Relaxed structures: FeCoAs2

Biaxial strain was applied to FeCoAs2 in the (001) plane. Positive strain is tensile. Indices refer to the conventional cell of the ordered crystal (Pmn21). The atoms and the rest of the lattice relaxed, so that the only stress is the imposed one.

FeCoAs2 (Pmn21), relaxed in PBEsol (VASP):
{"group": "Pmn2_1", "cell": {"a": 3.399, "b": 5.196, "c": 5.804}, "sites": [["As", "2a", 0, 0.449, 0.0858], ["As", "2a", 0, 0.9486, 0.4154], ["Co", "2a", 0, 0.2516, 0.7001], ["Fe", "2a", 0, 0.7514, 0.7987]]}

FeCoAs2 (Pmn21), -2.4% biaxial strain in the (001) plane, relaxed in PBEsol (VASP):
{"group": "Pmn2_1", "cell": {"a": 3.317, "b": 5.072, "c": 5.938}, "sites": [["As", "2a", 0, 0.4501, 0.0825], ["As", "2a", 0, 0.9497, 0.4187], ["Co", "2a", 0, 0.2503, 0.7016], ["Fe", "2a", 0, 0.7502, 0.7971]]}

FeCoAs2 (Pmn21), -1.2% biaxial strain in the (001) plane, relaxed in PBEsol (VASP):
{"group": "Pmn2_1", "cell": {"a": 3.358, "b": 5.134, "c": 5.869}, "sites": [["As", "2a", 0, 0.4495, 0.0842], ["As", "2a", 0, 0.9491, 0.417], ["Co", "2a", 0, 0.2511, 0.7008], ["Fe", "2a", 0, 0.751, 0.7979]]}

FeCoAs2 (Pmn21), +1.2% biaxial strain in the (001) plane, relaxed in PBEsol (VASP):
{"group": "Pmn2_1", "cell": {"a": 3.44, "b": 5.259, "c": 5.743}, "sites": [["As", "2a", 0, 0.4485, 0.0873], ["As", "2a", 0, 0.9482, 0.4138], ["Co", "2a", 0, 0.2519, 0.6994], ["Fe", "2a", 0, 0.7517, 0.7994]]}

FeCoAs2 (Pmn21), +2.4% biaxial strain in the (001) plane, relaxed in PBEsol (VASP):
{"group": "Pmn2_1", "cell": {"a": 3.48, "b": 5.321, "c": 5.684}, "sites": [["As", "2a", 0, 0.448, 0.0889], ["As", "2a", 0, 0.9478, 0.4123], ["Co", "2a", 0, 0.252, 0.6988], ["Fe", "2a", 0, 0.7517, 0.8001]]}

FeCoAs2 (Pmn21), +2.4% biaxial strain in the (001) plane, other dimensions held, relaxed in PBEsol (VASP):
{"group": "Pmn2_1", "cell": {"a": 3.48, "b": 5.321, "c": 5.804}, "sites": [["As", "2a", 0, 0.4501, 0.0874], ["As", "2a", 0, 0.9497, 0.4139], ["Co", "2a", 0, 0.25, 0.7005], ["Fe", "2a", 0, 0.7498, 0.7982]]}
